Relaxed structures: GaAsS3Se

In GaAsS3Se, a fraction x of the As atoms was replaced by P. Every composition used one cell of 12 atoms with 2 of these sites, and the atoms and the lattice relaxed.

Ga2AsPS6Se2 (P1), relaxed in PBEsol:
12
Lattice="-2.7619 -2.7046 4.5391 2.7533 2.9329 4.5135 -5.5281 5.6423 0.0002" pbc="T T T"
Se -1.382 1.668 1.136
S -4.174 4.213 1.105
As -5.505 2.906 2.252
S -4.246 1.535 3.41
S 1.224 1.656 3.378
S -1.215 4.171 3.404
S -6.769 4.269 3.428
Ga -2.769 -2.666 4.54
Ga -2.772 2.882 4.527
Se -4.228 4.521 5.528
S -1.48 1.443 5.773
P -2.745 0.225 6.848
